Ag2ZnCdInGa (Pm)

This crystal was modelled from AgZnGa (P3m1) by replacing 50% of the Ga by In in an ordered pattern, then making a 1 + 1 superlattice of Zn and Cd (100) planes (on the ordered crystal's own axes).

How was it computed?
The geometry is from r2SCAN (our DFT code, 500 eV cutoff) under symmetry constraints. Values from the hybrid HSE06 (our DFT code), PBEsol (our DFT code) and the machine-learned potential MACE-MPA-0 follow a separate relaxation.

Computing times, on virtual CPUs of a shared Intel Xeon server
Method | k-points | One run
r2SCAN (our DFT code) | 12×7×5 | 4.2 min on 1 CPU
r2SCAN (VASP) | 12×7×5 | not given
PBEsol (our DFT code) | 12×7×5 | 2.3 min on 1 CPU
r2SCAN+SOC (our DFT code) | 12×7×5 | 4.8 min on 2 CPUs
SCAN+rVV10 (VASP) | 12×7×5 | not given
HSE06 (our DFT code) | 11×7×5 | 2.9 min on 6 CPUs
HSEsol (our DFT code) | 11×7×5 | 3.4 min on 6 CPUs
MACE-MPA-0 | n/a | under 1 s on 1 CPU
One run is the wall time to compute the 6-atom cell from scratch, at fixed geometry with those k-points, plus any analysis of its bands, orbitals and charges, which differs between methods.

A machine-learned potential finds that this structure, once disturbed, distorts and gains at least 32 meV per atom. HSE06 tends to make a metal's bands too wide and its moments too large, so a GGA is often nearer to measurement. The density of states is a broadened average over interpolated bands, and can be 20% or more from the value at the Fermi level itself.

Where are the atoms?
The crystal is monoclinic (Pm). Its primitive cell in JSON:
{"lattice_angstrom": [[-2.982, 0.0, 0.0], [0.0, 0.1657, -5.6627], [0.0, -6.7375, 0.0021]], "species": ["Cd", "Zn", "In", "Ga", "Ag", "Ag"], "fractional": [[0.5, 0.1608, 0.3096], [0.0, 0.692, 0.3338], [0.0, 0.3371, 0.678], [0.5, 0.8188, 0.6516], [0.0, 0.9685, 0.977], [0.5, 0.5227, 0.0226]]}

What is known of its stability?
At 0 K, MACE-MPA-0 finds almost no stiffness against one strain. In r2SCAN it is unstable against its elements.

What does the calculation predict?
Property | Method and value
Formation energy (eV/atom) | r2SCAN gives 0.050, HSE06 gives 0.018, PBEsol gives 0.023, MACE-MPA-0 gives 0.020
Volume per atom (Å³) | r2SCAN gives 18.96, HSE06 gives 19.45, PBEsol gives 18.34, MACE-MPA-0 gives 19.59
Density of states within 0.4 eV of E_F (states/eV per atom) | r2SCAN gives 0.29, HSE06 gives 0.25, PBEsol gives 0.31

It has no band gap in r2SCAN. It has none in HSE06 or HSEsol either.